Computed properties of Sr2TiN2Br2 (I4/mmm)

This crystal was modelled from Sr2TiN2Cl2 (I4/mmm; itself made from Sr2RuO4 by substitution) by replacing Cl by Br.

How was it computed?
VASP relaxed the cell in PBEsol, with PBE PAW potentials (N, Ti_sv, Br, Sr_sv), a 520 eV cutoff, Gaussian smearing of 0.02 eV. That geometry also served for the hybrid r2SCANh (VASP) and LAK (VASP). A copy was also relaxed with the machine-learned potential SevenNet-0.

Computing times, on virtual CPUs of a shared server
Method | k-points | One run
PBEsol (VASP) | 6×6×6 | 3.9 min on 2 CPUs
LAK (VASP) | 6×6×6 | 12 min on 1 CPU
r2SCANh (VASP) | 3×3×3 | 3.2 min on 2 CPUs
SevenNet-0 | n/a | under 1 s on 1 CPU
One run is the wall time to compute the 7-atom cell from scratch, at fixed geometry with those k-points, plus any analysis of its bands, orbitals and charges, which differs between methods.

A machine-learned potential finds that this structure, once disturbed, distorts and gains at least 17 meV per atom. The r2SCANh k-mesh misses a band edge, which was reached by a step of 0.56 eV along the PBEsol bands. The formation energy's elemental references include the Br2 molecule.

What does the calculation predict?
Property | Method and value
Band gap (eV) | PBEsol gives 0.14, r2SCANh gives 0.89, LAK gives 0.46
Formation energy (eV/atom) | PBEsol gives −1.659, SevenNet-0 gives −1.608
Volume per atom (Å³) | PBEsol gives 19.56, SevenNet-0 gives 20.97
Bulk modulus (GPa) | SevenNet-0 gives 28

What is known of its stability?
At 0 K, SevenNet-0 finds it unstable, with imaginary vibration at the zone centre (down to 390i cm⁻¹).

Where are the atoms?
{"space_group": "I4/mmm (No. 139)", "abc_angstrom": [4.106, 4.106, 16.24], "angles": [90, 90, 90], "sites": [["N", "4c", 0, 0.5, 0], ["Br", "4e", 0, 0, 0.1732], ["Ti", "2a", 0, 0, 0], ["Sr", "4e", 0, 0, 0.4011]]}

Sr has 4 N at 2.61 Å; Ti has 2 Br at 2.81 and 4 N at 2.05 Å.